Relaxed structures: NbRh4Al5

In NbRh4Al5, one Nb atom in 4 was replaced by Ti, Hf or Ta. All runs used one cell of 40 atoms, in which the atoms and the lattice relaxed.

Ti substituting for Nb in NbRh4Al5 (P4/mmm), 1 in 4, relaxed in r2SCAN:
{"group": "I4/mmm", "cell": {"a": 5.915, "c": 31.717}, "sites": [["Al", "8f", 0.25, 0.25, 0.25], ["Al", "16m", 0.2494, 0.2494, 0.0609], ["Al", "16m", 0.2498, 0.2498, 0.345], ["Nb", "2b", 0, 0, 0.5], ["Nb", "4c", 0, 0.5, 0], ["Rh", "4e", 0, 0, 0.1083], ["Rh", "4e", 0, 0, 0.2029], ["Rh", "4e", 0, 0, 0.2972], ["Rh", "4e", 0, 0, 0.392], ["Rh", "8g", 0, 0.5, 0.1079], ["Rh", "8g", 0, 0.5, 0.2027], ["Ti", "2a", 0, 0, 0]]}

Ti substituting for Nb in NbRh4Al5 (P4/mmm), 1 in 4, relaxed in PBEsol:
{"group": "I4/mmm", "cell": {"a": 5.9, "c": 31.619}, "sites": [["Al", "8f", 0.25, 0.25, 0.25], ["Al", "16m", 0.2495, 0.2495, 0.0605], ["Al", "16m", 0.2498, 0.2498, 0.3452], ["Nb", "2b", 0, 0, 0.5], ["Nb", "4c", 0, 0.5, 0], ["Rh", "4e", 0, 0, 0.108], ["Rh", "4e", 0, 0, 0.2028], ["Rh", "4e", 0, 0, 0.2973], ["Rh", "4e", 0, 0, 0.3923], ["Rh", "8g", 0, 0.5, 0.1076], ["Rh", "8g", 0, 0.5, 0.2026], ["Ti", "2a", 0, 0, 0]]}

Hf substituting for Nb in NbRh4Al5 (P4/mmm), 1 in 4, relaxed in r2SCAN:
{"group": "I4/mmm", "cell": {"a": 5.925, "c": 31.862}, "sites": [["Al", "8f", 0.25, 0.25, 0.25], ["Al", "16m", 0.247, 0.247, 0.438], ["Al", "16m", 0.2495, 0.2495, 0.1556], ["Hf", "2a", 0, 0, 0], ["Nb", "2b", 0, 0, 0.5], ["Nb", "4c", 0, 0.5, 0], ["Rh", "4e", 0, 0, 0.1085], ["Rh", "4e", 0, 0, 0.203], ["Rh", "4e", 0, 0, 0.2969], ["Rh", "4e", 0, 0, 0.3908], ["Rh", "8g", 0, 0.5, 0.1087], ["Rh", "8g", 0, 0.5, 0.203]]}

Hf substituting for Nb in NbRh4Al5 (P4/mmm), 1 in 4, relaxed in PBEsol:
{"group": "I4/mmm", "cell": {"a": 5.91, "c": 31.753}, "sites": [["Al", "8f", 0.25, 0.25, 0.25], ["Al", "16m", 0.247, 0.247, 0.4384], ["Al", "16m", 0.2495, 0.2495, 0.1554], ["Hf", "2a", 0, 0, 0], ["Nb", "2b", 0, 0, 0.5], ["Nb", "4c", 0, 0.5, 0], ["Rh", "4e", 0, 0, 0.1082], ["Rh", "4e", 0, 0, 0.2029], ["Rh", "4e", 0, 0, 0.297], ["Rh", "4e", 0, 0, 0.3911], ["Rh", "8g", 0, 0.5, 0.1084], ["Rh", "8g", 0, 0.5, 0.2029]]}

Ta substituting for Nb in NbRh4Al5 (P4/mmm), 1 in 4, relaxed in r2SCAN:
{"group": "I4/mmm", "cell": {"a": 5.915, "c": 31.768}, "sites": [["Al", "8f", 0.25, 0.25, 0.25], ["Al", "16m", 0.2498, 0.2498, 0.0613], ["Al", "16m", 0.2499, 0.2499, 0.3448], ["Nb", "2b", 0, 0, 0.5], ["Nb", "4c", 0, 0.5, 0], ["Rh", "4e", 0, 0, 0.1082], ["Rh", "4e", 0, 0, 0.2029], ["Rh", "4e", 0, 0, 0.2972], ["Rh", "4e", 0, 0, 0.3919], ["Rh", "8g", 0, 0.5, 0.1081], ["Rh", "8g", 0, 0.5, 0.2028], ["Ta", "2a", 0, 0, 0]]}

Ta substituting for Nb in NbRh4Al5 (P4/mmm), 1 in 4, relaxed in PBEsol:
{"group": "I4/mmm", "cell": {"a": 5.9, "c": 31.664}, "sites": [["Al", "8f", 0.25, 0.25, 0.25], ["Al", "16m", 0.25, 0.25, 0.345], ["Al", "16m", 0.25, 0.25, 0.0608], ["Nb", "2b", 0, 0, 0.5], ["Nb", "4c", 0, 0.5, 0], ["Rh", "4e", 0, 0, 0.1079], ["Rh", "4e", 0, 0, 0.2028], ["Rh", "4e", 0, 0, 0.2973], ["Rh", "4e", 0, 0, 0.3922], ["Rh", "8g", 0, 0.5, 0.1078], ["Rh", "8g", 0, 0.5, 0.2027], ["Ta", "2a", 0, 0, 0]]}
